Tetragonal BaAgZnGa2 from first principles

BaAgZnGa2 was built from BaAuZnGa2 (I-4m2) by replacing Au by Ag.

How was it computed?
Structure relaxed by r2SCAN in our DFT code. Relaxed separately: the hybrid HSE06 (our DFT code).

Computing times, on virtual CPUs of a shared AMD EPYC server
Method | k-points | One run
r2SCAN (our DFT code) | 8×8×8 | 55 s on 1 CPU
rMS-RPBEl (VASP) | 8×8×8 | not given
r2SCAN+SOC (our DFT code) | 8×8×8 | 1.7 min on 1 CPU
HSE06 (our DFT code) | 7×7×7 | 66 s on 4 CPUs
One run is the wall time to compute the 5-atom cell from scratch, at fixed geometry with those k-points, plus any analysis of its bands, orbitals and charges, which differs between methods.

The plasma energy is the unscreened one, from the bands' slopes on the Fermi surface, which was sampled on a fine grid of its own, and not on the k-mesh. It is not the plasmon's energy, which is shifted by transitions between bands. Among metals that have been measured, Drude fits to optical data mostly come within 10% of such values for simple and noble metals. They are up to about 40% lower for transition metals and their compounds, and lower still for strongly correlated ones. The mean over directions is a root mean square. The product ρλ of resistivity and mean free path follows from the Fermi surface alone, which was sampled on a fine grid of its own, and not on the k-mesh. It assumes one mean free path λ for all electrons, and gives neither ρ nor λ by itself. The smaller it is, the less resistivity a thin film's or wire's surfaces add. As a guide to real films it is rough: among metals that have been measured, fits to resistivity against thickness match it for some, and are larger for most, at times tenfold. The mean over directions is a harmonic one. HSE06 tends to make a metal's bands too wide and its moments too large, so a GGA is often nearer to measurement.

Where are the atoms?
data_BaAgZnGa2
_symmetry_space_group_name_H-M 'I-4m2'
_symmetry_Int_Tables_number 119
_cell_length_a 4.67
_cell_length_b 4.67
_cell_length_c 10.402
_cell_angle_alpha 90
_cell_angle_beta 90
_cell_angle_gamma 90
loop_
_atom_site_label
_atom_site_fract_x
_atom_site_fract_y
_atom_site_fract_z
Zn1 0 0.5 0.25
Ga1 0 0 0.3755
Ba1 0 0 0
Ag1 0.5 0 0.25

What is known of its stability?
At 0 K, HSE06 finds no imaginary vibration at the zone centre.

What does the calculation predict?
Method | Formation energy (eV/atom) | Volume per atom (Å³) | Drude plasma energy (mean over directions), in eV | Resistivity times mean free path, ρλ (mean over directions), in 10⁻¹⁶ Ω m²
r2SCAN | −0.348 | 22.69 | 4.80 | 15.8
HSE06 | −0.323 | 23.22 | n/a | n/a

It has no band gap in r2SCAN, and the states at the Fermi level are mainly Ga p. It has none in HSE06 either.